Orthorhombic VFe4ZnO8 from first principles

The starting structure is that of MnZnFe4O8 (F-43m), with Mn replaced by V.

Method
VASP relaxed the atoms and the lattice in PBE+U, with PBE PAW potentials (O, V_pv, Fe_pv, Zn), a 520 eV cutoff, Gaussian smearing of 0.05 eV, U = 3.25 eV on V d, U = 5.3 eV on Fe d and 5×5×5 k-points along the computed cell's own vectors. r2SCAN was run once at that geometry, with no U, from the same starting spins. The spins are collinear and spin–orbit coupling is left out, so no moment has an orbital part. An atom's moment is the part within a sphere round it, so the atoms' moments needn't add up to the cell's. In a test, such moments on V to Ni lay typically 0.2 to 0.4 μB from measured ordered moments. In a test, a search of spin orders like the one below ended with antiparallel spins for three in four known antiferromagnets, and with parallel ones for seven in eight ferromagnets.

Computing times, on virtual CPUs of a shared Intel Xeon server
Method | k-points | Work | Runs | Total CPU time
PBE+U (VASP) | 5×5×5 | 1 cell of 14 atoms, relaxed | 10 | 3.8 h
r2SCAN (VASP) | 5×5×5 | 1 cell of 14 atoms, fixed geometry | 1 | 34 min
A total includes any relaxation, mostly from another method's geometry, and further runs for band edges, spin states, other properties or references, whose cells and meshes can differ.

A machine-learned potential finds that the relaxed structure, once disturbed, distorts and gains about 6 meV per atom or more. The PBE+U formation energy is against the pure elements, each relaxed by the same method but with no U on V or Fe. It includes the fitted corrections of Wang et al. (2021) that the Materials Project uses: −0.687 eV for each O, −1.700 eV for each V and −2.256 eV for each Fe. In a test on known compounds, such values lay typically 0.05 eV per atom from measured enthalpies, and over 0.18 in one case of ten. It doesn't show whether the crystal is stable against other compounds.

Structure
The crystal is orthorhombic, Imm2 (No. 44), with a = 5.980 Å, b = 6.095 Å, c = 8.607 Å. These and the sites are of the conventional cell, and the computed one has 14 atoms.

Element | Site | Position | Spin moment in PBE+U (μB) | Spin moment in r2SCAN (μB)
O | 4c | 0.2621, 0, 0.8676 | −0.10 | −0.09
O | 4d | 0, 0.2627, 0.1375 | −0.02 | 0.00
O | 4c | 0.2284, 0, 0.3845 | −0.13 | −0.12
O | 4d | 0, 0.2428, 0.6081 | 0.04 | 0.07
V | 2a | 0, 0, 0.0076 | 1.86 | 1.74
Fe | 4c | 0.2357, 0, 0.6249 | 4.05 | 3.92
Fe | 4d | 0, 0.2484, 0.3740 | −4.28 | −4.05
Zn | 2b | 1/2, 0, 0.2490 | −0.01 | −0.01

Results
Net spin moment of the 14-atom cell: PBE+U gives 1.00 μB, r2SCAN gives 1.25 μB
Formation energy: PBE+U gives −1.792 eV/atom
Volume: PBE+U gives 11.20 Å³ per atom

In PBE+U the state given has antiparallel spins that don't cancel, and a gap at the computed k-points. Its spins started with sizes of 3 μB on V and 5 μB on Fe. The crystal was first relaxed from a start with parallel spins, and two other patterns of signs were then tried at that geometry. The lower lay 67 meV per atom of Fe or V below the first state, so it was relaxed in its turn and is the one given. The first had parallel spins, with a net moment of 21.00 μB for this cell. An order that wasn't tried may lie lower. The relaxation kept the symmetry of the atoms and their starting spins. Any distortions of under 0.02 Å were then averaged out. The crystal started in the space group F-43m and ended in Imm2. That change may belong to this one state at 0 K, and need not be seen in a sample.